Relaxed structures: HfZrSn2O8

One point defect at a time was put into HfZrSn2O8: O vacancy (next to 2 Sn and 1 Zr); Zr-on-Sn antisite (site 1 of 2). The perfect cell has 24 atoms. Its lattice was held, and the atoms relaxed.

A neutral O vacancy (next to 2 Sn and 1 Zr) in HfZrSn2O8 (Pm), 24-atom cell, relaxed in r2SCAN (VASP):
23
Lattice="0 6.9259 0 6.0261 -3.4629 -0.2472 -3.7226 0 -6.5587" pbc="T T T"
Sn 2.402 0.19 -6.569
Sn 2.402 3.273 -6.569
O -1.48 -0.132 -6.264
O -1.48 3.595 -6.264
O 0.999 -1.731 -5.686
O 0.736 1.731 -5.624
O 2.503 0.037 -4.488
O 2.503 3.425 -4.488
O -1.164 1.731 -3.771
O -1.14 5.194 -3.833
Sn 1.159 -1.731 -3.698
Sn 1.096 1.731 -3.646
Hf 4.217 0.024 -3.265
Hf 4.217 3.439 -3.265
O 0.404 -0.03 -2.832
O 0.404 3.493 -2.832
O 2.804 -1.731 -2.459
O 2.795 1.731 -2.46
O 4.386 0.042 -1.218
O 4.386 3.421 -1.218
Zr 3.215 -1.731 -0.412
O 0.727 1.731 -0.385
Zr 2.866 1.731 -0.377

A neutral O vacancy (next to 2 Sn and 1 Zr) in HfZrSn2O8 (Pm), 24-atom cell, relaxed in PBEsol (VASP):
23
Lattice="0 6.8897 0 6.0028 -3.4449 -0.2351 -3.7229 0 -6.5965" pbc="T T T"
Sn 2.367 0.174 -6.58
Sn 2.367 3.271 -6.58
O -1.481 -0.13 -6.286
O -1.481 3.575 -6.286
O 1.006 -1.722 -5.743
O 0.73 1.722 -5.654
O 2.474 0.024 -4.485
O 2.474 3.421 -4.485
O -1.143 5.167 -3.874
O -1.164 1.722 -3.789
Sn 1.152 -1.722 -3.728
Sn 1.078 1.722 -3.66
Hf 4.192 0.028 -3.257
Hf 4.192 3.417 -3.257
O 0.385 -0.037 -2.826
O 0.385 3.482 -2.826
O 2.801 -1.722 -2.457
O 2.791 1.722 -2.474
O 4.352 0.058 -1.214
O 4.352 3.387 -1.214
Zr 3.195 -1.722 -0.419
O 0.741 1.722 -0.422
Zr 2.865 1.722 -0.389

A neutral Zr-on-Sn antisite (site 1 of 2) in HfZrSn2O8 (Pm), 24-atom cell, relaxed in r2SCAN (VASP):
24
Lattice="0 6.9259 0 6.0261 -3.4629 -0.2472 -3.7226 0 -6.5587" pbc="T T T"
Sn 2.275 0 -6.502
Zr 2.388 3.463 -6.545
O -1.479 0 -6.188
O -1.387 3.463 -6.05
O 0.964 -1.705 -5.717
O 0.964 1.705 -5.717
O 2.513 0 -4.474
O 2.534 3.463 -4.501
O -1.128 1.712 -3.802
O -1.128 5.214 -3.802
Sn 1.115 -1.718 -3.677
Sn 1.115 1.718 -3.677
Hf 4.246 0 -3.277
Hf 4.211 3.463 -3.245
O 0.399 3.463 -2.925
O 0.414 0 -2.819
O 2.803 -1.737 -2.48
O 2.803 1.737 -2.48
O 4.365 0 -1.223
O 4.347 3.463 -1.203
O 0.743 1.793 -0.532
O 0.743 5.133 -0.532
Zr 2.936 -1.762 -0.399
Zr 2.936 1.762 -0.399

A neutral Zr-on-Sn antisite (site 1 of 2) in HfZrSn2O8 (Pm), 24-atom cell, relaxed in PBEsol (VASP):
24
Lattice="0 6.8897 0 6.0028 -3.4449 -0.2351 -3.7229 0 -6.5965" pbc="T T T"
Zr 2.367 3.445 -6.559
Sn 2.263 0 -6.524
O -1.488 0 -6.212
O -1.406 3.445 -6.091
O 0.953 -1.708 -5.754
O 0.953 1.708 -5.754
O 2.484 0 -4.48
O 2.508 3.445 -4.507
O -1.135 1.707 -3.83
O -1.135 5.183 -3.83
Sn 1.106 -1.712 -3.702
Sn 1.106 1.712 -3.702
Hf 4.217 0 -3.262
Hf 4.189 3.445 -3.236
O 0.383 3.445 -2.911
O 0.393 0 -2.824
O 2.8 -1.723 -2.484
O 2.8 1.723 -2.484
O 4.336 0 -1.208
O 4.327 3.445 -1.193
O 0.747 1.774 -0.546
O 0.747 5.116 -0.546
Zr 2.926 -1.75 -0.406
Zr 2.926 1.75 -0.406
